Crystal record: Ba4CoNbO8 (Cmmm)

The starting structure is that of Sr4FeTaO8 (Cmmm), with Fe replaced by Co, Sr replaced by Ba, and Ta replaced by Nb.

Method
VASP relaxed the atoms and the lattice in PBE+U, with PBE PAW potentials (O, Co, Nb_pv, Ba_sv_GW), a 520 eV cutoff, Gaussian smearing of 0.05 eV, U = 3.32 eV on Co d and 4×3×3 k-points along the computed cell's own vectors. r2SCAN was run once at that geometry, with no U, from the same starting spins. The spins are collinear and spin–orbit coupling is left out, so no moment has an orbital part. An atom's moment is the part within a sphere round it, so the atoms' moments needn't add up to the cell's. In a test, such moments on V to Ni lay typically 0.2 to 0.4 μB from measured ordered moments. In a test, a search of spin orders like the one below ended with antiparallel spins for three in four known antiferromagnets, and with parallel ones for seven in eight ferromagnets.

Computing times, on virtual CPUs of a shared server
Method | k-points | Work | Runs | Total CPU time
PBE+U (VASP) | 4×3×3 | 1 cell of 28 atoms, relaxed | 16 | 11 h
r2SCAN (VASP) | 4×3×3 | 1 cell of 28 atoms, fixed geometry | 1 | 77 min
A total includes any relaxation, mostly from another method's geometry, and further runs for band edges, spin states, other properties or references, whose cells and meshes can differ.

The PBE+U formation energy is against the pure elements, each relaxed by the same method but with no U on Co. It includes the fitted corrections of Wang et al. (2021) that the Materials Project uses: −0.687 eV for each O and −1.638 eV for each Co. In a test on known compounds, such values lay typically 0.05 eV per atom from measured enthalpies, and over 0.18 in one case of ten. It doesn't show whether the crystal is stable against other compounds.

Structure
The crystal is orthorhombic (Cmmm). Its 28-atom cell in fractional coordinates:
a, b, c = 7.213, 8.294, 8.294 Å; α, β, γ = 89.84°, 73.25°, 73.25°
O 0 0.2573 0.0008
O 0 0.7427 0.9992
O 0 0.4992 0.2427
O 0 0.5008 0.7573
O 0.2937 0.9266 0.9266
O 0.3121 0.422 0.922
O 0.6879 0.578 0.078
O 0.7063 0.5734 0.5734
O 0 0.7573 0.5008
O 0 0.2427 0.4992
O 0 0.9992 0.7427
O 0 0.0008 0.2573
O 0.2937 0.4266 0.4266
O 0.3121 0.922 0.422
O 0.6879 0.078 0.578
O 0.7063 0.0734 0.0734
Co 0 0 0
Co 0 0.5 0.5
Nb 0 0.5 0
Nb 0 0 0.5
Ba 0.7126 0.8218 0.8218
Ba 0.717 0.3207 0.8207
Ba 0.283 0.6793 0.1793
Ba 0.2874 0.6782 0.6782
Ba 0.7126 0.3218 0.3218
Ba 0.717 0.8207 0.3207
Ba 0.283 0.1793 0.6793
Ba 0.2874 0.1782 0.1782

Spin moments in μB, in the same order of atoms:
PBE+U: 0.07 0.07 −0.07 −0.07 0.23 0.00 0.00 −0.23 −0.07 −0.07 0.07 0.07 −0.23 0.00 0.00 0.23 3.06 −3.06 0.00 0.00 0.00 0.00 0.00 0.00 0.00 0.00 0.00 0.00
r2SCAN: 0.07 0.07 −0.07 −0.07 0.26 0.00 0.00 −0.26 −0.07 −0.07 0.07 0.07 −0.26 0.00 0.00 0.26 3.02 −3.02 0.00 0.00 0.00 0.00 0.00 0.00 0.00 0.00 0.00 0.00

Results
Net spin moment of the 28-atom cell: PBE+U gives 0.00 μB, r2SCAN gives 0.00 μB
Formation energy: PBE+U gives −2.872 eV/atom
Volume: PBE+U gives 16.18 Å³ per atom

In PBE+U the state given has antiparallel spins that cancel, and a gap at the computed k-points. Its spins started with sizes of 4 μB on Co. The cell was doubled to hold this order. The crystal was first relaxed from a start with parallel spins, and two other patterns of signs were then tried at that geometry. The lower lay 2 meV per atom of Co below the first state, so it was relaxed in its turn and is the one given. The first had parallel spins, with a net moment of 8.00 μB for this cell. So small a difference leaves the true order open. The same was done from low starting moments on Co, which ended 27 meV per atom higher, with no moment on Co. The relaxation kept the symmetry of the atoms and their starting spins. Any distortions of under 0.02 Å were then averaged out.